Relaxed structures: CoNi4

Films of CoNi4 with (100) faces were cut to different thicknesses. Each has the bulk's composition, and bare surfaces. Indices refer to the conventional cell of the ordered crystal (C2/m). On the cubic axes of the simpler crystal in which Co and Ni aren't told apart, (100) is of the type {211}. The in-plane lattice was held at the bulk's, and all atoms relaxed.

The (100) surface of CoNi4 (C2/m), 3.5 Å film, spin-polarized, relaxed in PBEsol (VASP):
5
Lattice="5.9968 0 0 0 2.4419 0 0 0 15.8428" pbc="T T F"
Ni 2.988 1.221 6.639
Ni 0.967 0 7.188
Co 4.988 1.221 7.921
Ni 3.012 0 8.655
Ni 0.992 1.221 9.204

The (100) surface of CoNi4 (C2/m), 7.1 Å film, spin-polarized, relaxed in PBEsol (VASP):
10
Lattice="5.9968 0 0 0 2.4419 0 0 0 19.3821" pbc="T T F"
Ni 2.975 1.221 6.611
Ni 0.977 0 7.263
Co 4.994 1.221 7.889
Ni 2.995 0 8.641
Ni 0.978 1.221 9.374
Ni 4.991 0 10.008
Ni 2.974 1.221 10.741
Co 0.975 0 11.493
Ni 4.992 1.221 12.119
Ni 2.994 0 12.771

The (100) surface of CoNi4 (C2/m), 10.6 Å film, spin-polarized, relaxed in PBEsol (VASP):
15
Lattice="5.9968 0 0 0 2.4419 0 0 0 22.9214" pbc="T T F"
Ni 2.975 1.221 6.621
Ni 0.976 0 7.25
Co 4.992 1.221 7.882
Ni 2.996 0 8.653
Ni 0.981 1.221 9.353
Ni 4.992 0 10.017
Ni 2.981 1.221 10.771
Co 0.981 0 11.461
Ni 4.978 1.221 12.15
Ni 2.966 0 12.905
Ni 0.981 1.221 13.569
Ni 4.963 0 14.269
Co 2.967 1.221 15.04
Ni 0.986 0 15.671
Ni 4.983 1.221 16.3
